Relaxed structures: SnAs4Se7

A uniaxial stress strained SnAs4Se7 along [11-20]. Positive strain is tensile. Indices refer to the conventional cell of the ordered crystal (P-3m1). The atoms and the rest of the lattice relaxed, so that the only stress is the imposed one.

SnAs4Se7 (P-3m1), relaxed in r2SCAN+rVV10 (VASP):
{"group": "P-3m1", "cell": {"a": 3.839, "c": 22.159}, "sites": [["As", "2d", "1/3", "2/3", 0.1644], ["As", "2d", "1/3", "2/3", 0.4222], ["Se", "1b", 0, 0, 0.5], ["Se", "2c", 0, 0, 0.2279], ["Se", "2d", "1/3", "2/3", 0.6426], ["Se", "2d", "1/3", "2/3", 0.9149], ["Sn", "1a", 0, 0, 0]]}

SnAs4Se7 (P-3m1), -1.2% uniaxial strain along [11-20], relaxed in r2SCAN+rVV10 (VASP):
{"group": "C2/m", "cell": {"a": 6.67, "b": 3.793, "c": 22.269, "beta": 90.4}, "sites": [["As", "4i", 0.1627, 0.5, 0.1642], ["As", "4i", 0.1675, 0.5, 0.4223], ["Se", "2c", 0, 0, 0.5], ["Se", "4i", 0.001, 0, 0.7723], ["Se", "4i", 0.1668, 0.5, 0.6425], ["Se", "4i", 0.1674, 0.5, 0.9149], ["Sn", "2a", 0, 0, 0]]}

SnAs4Se7 (P-3m1), -1.2% uniaxial strain along [11-20], relaxed in rev-vdW-DF2 (VASP):
{"group": "C2/m", "cell": {"a": 6.732, "b": 3.829, "c": 21.882, "beta": 90.41}, "sites": [["As", "4i", 0.1651, 0.5, 0.1678], ["As", "4i", 0.167, 0.5, 0.4207], ["Se", "2c", 0, 0, 0.5], ["Se", "4i", 0.0002, 0, 0.7666], ["Se", "4i", 0.167, 0.5, 0.9126], ["Se", "4i", 0.167, 0.5, 0.646], ["Sn", "2a", 0, 0, 0]]}

SnAs4Se7 (P-3m1), +1.2% uniaxial strain along [11-20], relaxed in r2SCAN+rVV10 (VASP):
{"group": "C2/m", "cell": {"a": 6.63, "b": 3.885, "c": 22.053, "beta": 90.4}, "sites": [["As", "4i", 0.166, 0.5, 0.5779], ["As", "4i", 0.1702, 0.5, 0.8353], ["Se", "2c", 0, 0, 0.5], ["Se", "4i", 0.0008, 0, 0.7718], ["Se", "4i", 0.166, 0.5, 0.0852], ["Se", "4i", 0.1664, 0.5, 0.3572], ["Sn", "2a", 0, 0, 0]]}

SnAs4Se7 (P-3m1), +1.2% uniaxial strain along [11-20], relaxed in rev-vdW-DF2 (VASP):
{"group": "C2/m", "cell": {"a": 6.695, "b": 3.922, "c": 21.636, "beta": 90.41}, "sites": [["As", "4i", 0.1665, 0.5, 0.5796], ["As", "4i", 0.1681, 0.5, 0.8315], ["Se", "2c", 0, 0, 0.5], ["Se", "4i", 0.0001, 0, 0.7659], ["Se", "4i", 0.1662, 0.5, 0.3535], ["Se", "4i", 0.1664, 0.5, 0.0876], ["Sn", "2a", 0, 0, 0]]}

SnAs4Se7 (P-3m1), +2.4% uniaxial strain along [11-20], relaxed in r2SCAN+rVV10 (VASP):
{"group": "C2/m", "cell": {"a": 6.61, "b": 3.931, "c": 21.942, "beta": 90.8}, "sites": [["As", "4i", 0.1656, 0.5, 0.5781], ["As", "4i", 0.1733, 0.5, 0.8351], ["Se", "2c", 0, 0, 0.5], ["Se", "4i", 0.0014, 0, 0.7715], ["Se", "4i", 0.1655, 0.5, 0.0852], ["Se", "4i", 0.166, 0.5, 0.357], ["Sn", "2a", 0, 0, 0]]}

SnAs4Se7 (P-3m1), +2.4% uniaxial strain along [11-20], relaxed in rev-vdW-DF2 (VASP):
{"group": "C2/m", "cell": {"a": 6.677, "b": 3.969, "c": 21.521, "beta": 90.82}, "sites": [["As", "4i", 0.1664, 0.5, 0.5798], ["As", "4i", 0.1694, 0.5, 0.8313], ["Se", "2c", 0, 0, 0.5], ["Se", "4i", 0.0001, 0, 0.7655], ["Se", "4i", 0.1658, 0.5, 0.3533], ["Se", "4i", 0.1661, 0.5, 0.0877], ["Sn", "2a", 0, 0, 0]]}

SnAs4Se7 (P-3m1), +2.4% uniaxial strain along [11-20], other dimensions held, relaxed in r2SCAN+rVV10 (VASP):
{"group": "C2/m", "cell": {"a": 6.649, "b": 3.931, "c": 22.162, "beta": 90.0}, "sites": [["As", "4i", 0.163, 0.5, 0.5774], ["As", "4i", 0.1783, 0.5, 0.8365], ["Se", "2c", 0, 0, 0.5], ["Se", "4i", 0.0082, 0, 0.7737], ["Se", "4i", 0.1633, 0.5, 0.0845], ["Se", "4i", 0.1706, 0.5, 0.3583], ["Sn", "2a", 0, 0, 0]]}

SnAs4Se7 (P-3m1), +2.4% uniaxial strain along [11-20], other dimensions held, relaxed in rev-vdW-DF2 (VASP):
{"group": "C2/m", "cell": {"a": 6.713, "b": 3.969, "c": 21.758, "beta": 90.0}, "sites": [["As", "4i", 0.164, 0.5, 0.5792], ["As", "4i", 0.1735, 0.5, 0.8326], ["Se", "2c", 0, 0, 0.5], ["Se", "4i", 0.006, 0, 0.7677], ["Se", "4i", 0.1645, 0.5, 0.087], ["Se", "4i", 0.17, 0.5, 0.3547], ["Sn", "2a", 0, 0, 0]]}
